Relaxed structures: TaGeSb

The outermost plane of Ta on both faces of a (100) film of TaGeSb was replaced by V, Zr or Nb. The film has 12 atoms in its cell. They relaxed, at the in-plane lattice that an earlier step gave it.

A (100) film of TaGeSb, about 7 Å thick (on the ordered crystal's own axes), relaxed in PBEsol:
12
Lattice="3.7157 0 0 0 8.1251 0 0 0 18.573" pbc="T T F"
Sb 0 3.247 6.463
Ge 1.858 8.07 6.454
Ta 0 6.178 6.708
Ta 1.858 2.025 8.314
Sb 1.858 4.944 8.342
Ge 0 0.03 8.362
Sb 0 3.181 10.231
Ge 1.858 8.095 10.211
Ta 0 6.1 10.259
Ta 1.858 1.948 11.865
Ge 0 0.055 12.119
Sb 1.858 4.878 12.11

A (100) film of TaGeSb, about 7 Å thick (on the ordered crystal's own axes), relaxed in r2SCAN:
12
Lattice="3.7157 0 0 0 8.1251 0 0 0 18.573" pbc="T T F"
Sb 0 3.25 6.422
Ge 1.858 8.061 6.419
Ta 0 6.192 6.696
Ta 1.858 2.025 8.29
Sb 1.858 4.944 8.335
Ge 0 0.029 8.359
Sb 0 3.181 10.238
Ge 1.858 8.096 10.214
Ta 0 6.1 10.282
Ta 1.858 1.933 11.877
Ge 0 0.064 12.154
Sb 1.858 4.875 12.151

A (100) film of TaGeSb, about 7 Å thick (on the ordered crystal's own axes), with V for the outermost Ta, spin-polarized, relaxed in PBEsol:
12
Lattice="3.7157 0 0 0 8.1251 0 0 0 18.666" pbc="T T F"
Sb 0 3.282 6.525
Ge 1.858 8.01 6.566
V 0 6.166 6.858
Ta 1.858 2.031 8.335
Ge 0 0.025 8.372
Sb 1.858 4.98 8.384
Sb 0 3.145 10.282
Ta 0 6.094 10.331
Ge 1.858 8.1 10.294
V 1.858 1.959 11.808
Ge 0 0.115 12.1
Sb 1.858 4.843 12.141

A (100) film of TaGeSb, about 7 Å thick (on the ordered crystal's own axes), with V for the outermost Ta, spin-polarized, relaxed in r2SCAN:
12
Lattice="3.7157 0 0 0 8.1251 0 0 0 18.666" pbc="T T F"
Sb 0 3.253 6.495
Ge 1.858 8.083 6.545
V 0 6.183 6.799
Ta 1.858 2.036 8.329
Ge 0 0.034 8.36
Sb 1.858 4.973 8.357
Sb 0 3.152 10.309
Ta 0 6.089 10.337
Ge 1.858 8.091 10.306
V 1.858 1.942 11.867
Ge 0 0.042 12.121
Sb 1.858 4.872 12.171

A (100) film of TaGeSb, about 7 Å thick (on the ordered crystal's own axes), with Zr for the outermost Ta, relaxed in PBEsol:
12
Lattice="3.7157 0 0 0 8.1251 0 0 0 18.666" pbc="T T F"
Ge 1.858 0.097 6.526
Sb 0 3.137 6.529
Zr 0 6.173 6.534
Sb 1.858 4.946 8.343
Ge 0 0.023 8.382
Ta 1.858 2.041 8.41
Sb 0 3.179 10.323
Ta 0 6.084 10.256
Ge 1.858 8.103 10.284
Zr 1.858 1.952 12.132
Sb 1.858 4.988 12.136
Ge 0 8.028 12.14

A (100) film of TaGeSb, about 7 Å thick (on the ordered crystal's own axes), with Zr for the outermost Ta, relaxed in r2SCAN:
12
Lattice="3.7157 0 0 0 8.1251 0 0 0 18.666" pbc="T T F"
Ge 1.858 0.092 6.511
Sb 0 3.141 6.495
Zr 0 6.176 6.513
Sb 1.858 4.945 8.338
Ge 0 0.018 8.373
Ta 1.858 2.041 8.388
Sb 0 3.18 10.328
Ta 0 6.084 10.278
Ge 1.858 8.107 10.293
Zr 1.858 1.949 12.153
Sb 1.858 4.984 12.171
Ge 0 8.033 12.155

A (100) film of TaGeSb, about 7 Å thick (on the ordered crystal's own axes), with Nb for the outermost Ta, relaxed in PBEsol:
12
Lattice="3.7157 0 0 0 8.1251 0 0 0 18.666" pbc="T T F"
Sb 0 3.23 6.541
Ge 1.858 8.071 6.555
Nb 0 6.154 6.716
Ge 0 0.019 8.397
Ta 1.858 2.022 8.384
Sb 1.858 4.953 8.377
Sb 0 3.173 10.288
Ta 0 6.103 10.282
Ge 1.858 8.106 10.269
Nb 1.858 1.971 11.95
Ge 0 0.054 12.11
Sb 1.858 4.896 12.125

A (100) film of TaGeSb, about 7 Å thick (on the ordered crystal's own axes), with Nb for the outermost Ta, relaxed in r2SCAN:
12
Lattice="3.7157 0 0 0 8.1251 0 0 0 18.666" pbc="T T F"
Sb 0 3.227 6.508
Ge 1.858 8.067 6.535
Nb 0 6.161 6.687
Ge 0 0.016 8.39
Ta 1.858 2.022 8.365
Sb 1.858 4.958 8.369
Sb 0 3.167 10.297
Ta 0 6.103 10.301
Ge 1.858 8.11 10.276
Nb 1.858 1.964 11.979
Ge 0 0.058 12.131
Sb 1.858 4.898 12.158
